Relaxed structures: Mn2Fe3Pt2Ni3

Films of Mn2Fe3Pt2Ni3 with (110) faces were cut to different thicknesses. Each has the bulk's composition, and bare surfaces. The in-plane lattice was held at the bulk's, and all atoms relaxed.

Mn2Fe3Pt2Ni3 (P4mm), spin-polarized, not the ground state, relaxed in PBEsol:
{"group": "P4mm", "cell": {"a": 2.595, "c": 17.678}, "sites": [["Fe", "1a", 0, 0, 0.016], ["Fe", "1a", 0, 0, 0.2053], ["Fe", "1a", 0, 0, 0.3945], ["Mn", "1a", 0, 0, 0.5849], ["Mn", "1a", 0, 0, 0.7999], ["Ni", "1b", 0.5, 0.5, 0.1108], ["Ni", "1b", 0.5, 0.5, 0.3001], ["Ni", "1b", 0.5, 0.5, 0.4884], ["Pt", "1b", 0.5, 0.5, 0.6941], ["Pt", "1b", 0.5, 0.5, 0.9059]]}

The (110) surface of Mn2Fe3Pt2Ni3 (P4mm), 3.7 Å film, spin-polarized, not the ground state, relaxed in r2SCAN:
20
Lattice="17.2385 0 0 0 3.8618 0 0 0 14.8349" pbc="T T F"
Mn 3.351 1.931 6.298
Fe 16.987 1.931 6.346
Mn 7.16 1.931 6.364
Fe 10.448 1.931 6.356
Pt 1.427 0 6.451
Pt 5.253 0 6.476
Ni 9.011 0 6.642
Ni 11.905 0 6.642
Ni 15.531 0 6.638
Fe 13.739 1.931 6.627
Fe 13.739 0 8.208
Ni 9.011 1.931 8.193
Ni 11.905 1.931 8.193
Ni 15.531 1.931 8.197
Pt 1.427 1.931 8.384
Pt 5.253 1.931 8.359
Mn 3.351 0 8.537
Mn 7.16 0 8.471
Fe 10.448 0 8.479
Fe 16.987 0 8.488

The (110) surface of Mn2Fe3Pt2Ni3 (P4mm), 3.7 Å film, spin-polarized, not the ground state, relaxed in PBEsol:
20
Lattice="17.6763 0 0 0 3.6697 0 0 0 14.8349" pbc="T T F"
Mn 3.56 1.835 6.279
Mn 7.261 1.835 6.338
Pt 1.727 0 6.449
Pt 5.408 0 6.439
Fe 10.634 1.835 6.542
Ni 8.948 0 6.634
Ni 12.303 0 6.637
Ni 15.811 0 6.639
Fe 14.06 1.835 6.605
Fe 17.508 1.835 6.565
Fe 14.06 0 8.23
Ni 8.948 1.835 8.201
Ni 12.303 1.835 8.198
Ni 15.811 1.835 8.196
Fe 10.634 0 8.293
Fe 17.508 0 8.27
Pt 1.727 1.835 8.386
Pt 5.408 1.835 8.396
Mn 7.261 0 8.497
Mn 3.56 0 8.556

The (110) surface of Mn2Fe3Pt2Ni3 (P4mm), 5.5 Å film, spin-polarized, not the ground state, relaxed in r2SCAN:
30
Lattice="17.2385 0 0 0 3.8618 0 0 0 16.6698" pbc="T T F"
Mn 3.384 1.931 6.155
Mn 7.217 1.931 6.253
Fe 13.69 1.931 6.257
Pt 1.431 0 6.402
Pt 5.302 0 6.377
Fe 10.512 1.931 6.536
Ni 9.025 0 6.602
Ni 12.198 0 6.553
Ni 15.196 0 6.583
Fe 16.808 1.931 6.567
Mn 3.415 0 8.335
Mn 7.177 0 8.335
Fe 10.587 0 8.335
Fe 13.685 0 8.335
Fe 16.9 0 8.335
Pt 1.567 1.931 8.335
Pt 5.299 1.931 8.335
Ni 8.879 1.931 8.335
Ni 12.319 1.931 8.335
Ni 15.083 1.931 8.335
Ni 9.025 0 10.068
Ni 12.198 0 10.117
Ni 15.196 0 10.087
Fe 10.512 1.931 10.134
Fe 16.808 1.931 10.103
Pt 1.431 0 10.268
Pt 5.302 0 10.293
Mn 7.217 1.931 10.417
Fe 13.69 1.931 10.413
Mn 3.384 1.931 10.515

The (110) surface of Mn2Fe3Pt2Ni3 (P4mm), 5.5 Å film, spin-polarized, not the ground state, relaxed in PBEsol:
30
Lattice="17.6763 0 0 0 3.6697 0 0 0 16.6698" pbc="T T F"
Mn 3.52 1.835 6.12
Mn 7.33 1.835 6.227
Pt 5.41 0 6.34
Pt 1.63 0 6.368
Ni 8.998 0 6.622
Fe 10.621 1.835 6.647
Fe 14.083 1.835 6.634
Fe 17.443 1.835 6.565
Ni 12.354 0 6.667
Ni 15.791 0 6.682
Mn 3.572 0 8.335
Mn 7.254 0 8.335
Fe 10.647 0 8.335
Fe 14.07 0 8.335
Fe 17.528 0 8.335
Pt 1.764 1.835 8.335
Pt 5.428 1.835 8.335
Ni 8.87 1.835 8.335
Ni 12.361 1.835 8.335
Ni 15.804 1.835 8.335
Ni 8.998 0 10.048
Ni 12.354 0 10.003
Ni 15.791 0 9.987
Fe 10.621 1.835 10.022
Fe 14.083 1.835 10.036
Fe 17.443 1.835 10.105
Pt 1.63 0 10.302
Pt 5.41 0 10.33
Mn 7.33 1.835 10.442
Mn 3.52 1.835 10.55

The (110) surface of Mn2Fe3Pt2Ni3 (P4mm), 7.3 Å film, spin-polarized, not the ground state, relaxed in r2SCAN:
40
Lattice="17.2385 0 0 0 3.8618 0 0 0 18.5048" pbc="T T F"
Mn 3.446 1.931 6.015
Mn 7.322 1.931 6.1
Fe 10.447 1.931 6.2
Pt 1.516 0 6.346
Pt 5.393 0 6.266
Ni 9.02 0 6.446
Ni 12.008 0 6.587
Fe 13.63 1.931 6.615
Fe 16.82 1.931 6.568
Ni 15.229 0 6.748
Mn 3.527 0 8.175
Mn 7.241 0 8.218
Pt 5.385 1.931 8.228
Fe 10.375 0 8.264
Pt 1.674 1.931 8.251
Ni 8.94 1.931 8.265
Ni 11.798 1.931 8.295
Fe 13.532 0 8.435
Fe 17.033 0 8.358
Ni 15.288 1.931 8.398
Ni 15.288 0 10.107
Fe 13.532 1.931 10.07
Fe 17.033 1.931 10.147
Ni 8.94 0 10.239
Ni 11.798 0 10.209
Fe 10.375 1.931 10.241
Pt 1.674 0 10.254
Pt 5.385 0 10.277
Mn 3.527 1.931 10.33
Mn 7.241 1.931 10.286
Ni 15.229 1.931 11.756
Fe 13.63 0 11.89
Fe 16.82 0 11.937
Ni 12.008 1.931 11.917
Ni 9.02 1.931 12.059
Pt 1.516 1.931 12.159
Pt 5.393 1.931 12.239
Fe 10.447 0 12.304
Mn 7.322 0 12.405
Mn 3.446 0 12.49

The (110) surface of Mn2Fe3Pt2Ni3 (P4mm), 7.3 Å film, spin-polarized, not the ground state, relaxed in PBEsol:
40
Lattice="17.6763 0 0 0 3.6697 0 0 0 18.5048" pbc="T T F"
Mn 3.51 1.835 5.993
Mn 7.407 1.835 6.13
Pt 5.45 0 6.241
Pt 1.591 0 6.325
Ni 9.067 0 6.606
Fe 17.382 1.835 6.591
Ni 12.31 0 6.733
Ni 15.772 0 6.735
Fe 10.638 1.835 6.673
Fe 14.075 1.835 6.689
Mn 3.591 0 8.161
Mn 7.265 0 8.211
Pt 5.432 1.835 8.232
Pt 1.762 1.835 8.26
Ni 8.865 1.835 8.336
Fe 10.6 0 8.418
Fe 14.056 0 8.379
Fe 17.529 0 8.358
Ni 12.339 1.835 8.38
Ni 15.799 1.835 8.402
Ni 12.339 0 10.124
Ni 15.799 0 10.102
Fe 10.6 1.835 10.086
Fe 14.056 1.835 10.126
Fe 17.529 1.835 10.146
Pt 1.762 0 10.245
Ni 8.865 0 10.168
Pt 5.432 0 10.273
Mn 3.591 1.835 10.343
Mn 7.265 1.835 10.293
Fe 10.638 0 11.832
Fe 14.075 0 11.815
Ni 12.31 1.835 11.772
Ni 15.772 1.835 11.77
Fe 17.382 0 11.914
Ni 9.067 1.835 11.898
Pt 1.591 1.835 12.18
Pt 5.45 1.835 12.263
Mn 7.407 0 12.375
Mn 3.51 0 12.512
